Relaxed structures: Sr2Ga3Al5

A uniaxial stress strained Sr2Ga3Al5 along [001]. Positive strain is tensile. Indices refer to the conventional cell of the ordered crystal (P2). On the tetragonal axes of the simpler crystal in which Al and Ga aren't told apart, [001] is of the type <111>. The atoms and the rest of the lattice relaxed, so that the only stress is the imposed one.

Sr2Ga3Al5 (P2), -1.2% uniaxial strain along [001], relaxed in PBEsol (GPAW):
{"group": "P2", "cell": {"a": 6.206, "b": 6.252, "c": 6.23, "beta": 118.44}, "sites": [["Al", "1b", 0, 0.7691, 0.5], ["Al", "1d", 0.5, 0.2577, 0.5], ["Al", "1d", 0.5, 0.741, 0.5], ["Al", "2e", 0.1059, 0.4991, 0.236], ["Ga", "1b", 0, 0.234, 0.5], ["Ga", "2e", 0.3994, 0.9997, 0.7712], ["Sr", "1a", 0, 0.0008, 0], ["Sr", "1c", 0.5, 0.4998, 0]]}

Sr2Ga3Al5 (P2), -2.4% uniaxial strain along [001], relaxed in PBEsol (GPAW):
{"group": "P2", "cell": {"a": 6.155, "b": 6.277, "c": 6.2, "beta": 118.07}, "sites": [["Al", "1c", 0.5, 0.2275, 0], ["Al", "1d", 0.5, 0.2624, 0.5], ["Al", "1d", 0.5, 0.7391, 0.5], ["Al", "2e", 0.2371, 0.501, 0.1041], ["Ga", "1c", 0.5, 0.7696, 0], ["Ga", "2e", 0.2296, 0.0003, 0.5988], ["Sr", "1a", 0, 0.9988, 0], ["Sr", "1b", 0, 0.5001, 0.5]]}

Sr2Ga3Al5 (P2), -3.6% uniaxial strain along [001], relaxed in PBEsol (GPAW):
{"group": "P2", "cell": {"a": 6.079, "b": 6.307, "c": 6.196, "beta": 117.78}, "sites": [["Al", "1c", 0.5, 0.2251, 0], ["Al", "1d", 0.5, 0.2648, 0.5], ["Al", "1d", 0.5, 0.7367, 0.5], ["Al", "2e", 0.2384, 0.5012, 0.1032], ["Ga", "1c", 0.5, 0.7723, 0], ["Ga", "2e", 0.2306, 0.0002, 0.5983], ["Sr", "1a", 0, 0.9984, 0], ["Sr", "1b", 0, 0.5001, 0.5]]}

Sr2Ga3Al5 (P2), -3.6% uniaxial strain along [001], other dimensions held, relaxed in PBEsol (GPAW):
{"group": "P2", "cell": {"a": 6.079, "b": 6.23, "c": 6.161, "beta": 118.02}, "sites": [["Al", "1c", 0.5, 0.2262, 0], ["Al", "1d", 0.5, 0.2637, 0.5], ["Al", "1d", 0.5, 0.7377, 0.5], ["Al", "2e", 0.2373, 0.5011, 0.103], ["Ga", "1c", 0.5, 0.7711, 0], ["Ga", "2e", 0.2296, 0.0001, 0.5981], ["Sr", "1a", 0, 0.9987, 0], ["Sr", "1b", 0, 0.5001, 0.5]]}
